Relaxed structures: PdNi

In PdNi, one Ni atom in 18 was replaced by Co or Au. All runs used one cell of 36 atoms, in which the atoms and the lattice relaxed.

Co substituting for Ni in PdNi (P-6m2), 1 in 18, spin-polarized, relaxed in PBEsol (VASP):
{"group": "P-6m2", "cell": {"a": 7.955, "c": 8.369}, "sites": [["Co", "1a", 0, 0, 0], ["Ni", "1b", 0, 0, 0.5], ["Ni", "1c", "1/3", "2/3", 0], ["Ni", "1d", "1/3", "2/3", 0.5], ["Ni", "1e", "2/3", "1/3", 0], ["Ni", "1f", "2/3", "1/3", 0.5], ["Ni", "6l", 0.3303, 0.0003, 0], ["Ni", "6m", 0.0003, 0.3345, 0.5], ["Pd", "6n", 0.111, 0.5555, 0.2491], ["Pd", "6n", 0.1111, 0.2222, 0.2501], ["Pd", "6n", 0.4445, 0.2223, 0.2502]]}

Au substituting for Ni in PdNi (P-6m2), 1 in 18, spin-polarized, relaxed in PBEsol (VASP):
{"group": "P-6m2", "cell": {"a": 7.971, "c": 8.45}, "sites": [["Au", "1a", 0, 0, 0], ["Ni", "1b", 0, 0, 0.5], ["Ni", "1c", "1/3", "2/3", 0], ["Ni", "1d", "1/3", "2/3", 0.5], ["Ni", "1e", "2/3", "1/3", 0], ["Ni", "1f", "2/3", "1/3", 0.5], ["Ni", "6l", 0.0033, 0.3419, 0], ["Ni", "6m", 0.3417, 0.0065, 0.5], ["Pd", "6n", 0.1116, 0.5558, 0.2509], ["Pd", "6n", 0.1129, 0.2257, 0.2604], ["Pd", "6n", 0.4444, 0.2222, 0.2474]]}
